Relaxed structures: ZrO2

In ZrO2, every Zr atom was replaced by Ti, Sn or Hf. Each began in the structure of ZrO2, and the atoms and the lattice relaxed within its symmetry.

ZrO2 (Fm-3m), unstable to distortion according to a learned potential, relaxed in PBEsol (GPAW):
{"group": "Fm-3m", "cell": {"a": 5.054}, "sites": [["O", "8c", 0.25, 0.25, 0.25], ["Zr", "4a", 0, 0, 0]]}

ZrO2 (Fm-3m), unstable to distortion according to a learned potential, relaxed in LDA (Quantum ESPRESSO):
{"group": "Fm-3m", "cell": {"a": 5.023}, "sites": [["O", "8c", 0.25, 0.25, 0.25], ["Zr", "4a", 0, 0, 0]]}

TiO2 (Fm-3m), unstable to distortion according to a learned potential, relaxed in LDA (Quantum ESPRESSO):
{"group": "Fm-3m", "cell": {"a": 4.731}, "sites": [["O", "8c", 0.25, 0.25, 0.25], ["Ti", "4a", 0, 0, 0]]}

SnO2 (Fm-3m), unstable to distortion according to a learned potential, relaxed in PBEsol (GPAW):
{"group": "Fm-3m", "cell": {"a": 5.074}, "sites": [["O", "8c", 0.25, 0.25, 0.25], ["Sn", "4a", 0, 0, 0]]}

HfO2 (Fm-3m), unstable to distortion according to a learned potential, relaxed in LDA (Quantum ESPRESSO):
{"group": "Fm-3m", "cell": {"a": 4.961}, "sites": [["Hf", "4a", 0, 0, 0], ["O", "8c", 0.25, 0.25, 0.25]]}

SnO2 (Fm-3m), held on the lattice of ZrO2, relaxed in PBEsol (GPAW):
{"group": "Fm-3m", "cell": {"a": 5.054}, "sites": [["O", "8c", 0.25, 0.25, 0.25], ["Sn", "4a", 0, 0, 0]]}

SnO2 (Fm-3m), held on the lattice of ZrO2, relaxed in LDA (Quantum ESPRESSO):
{"group": "Fm-3m", "cell": {"a": 5.023}, "sites": [["O", "8c", 0.25, 0.25, 0.25], ["Sn", "4a", 0, 0, 0]]}
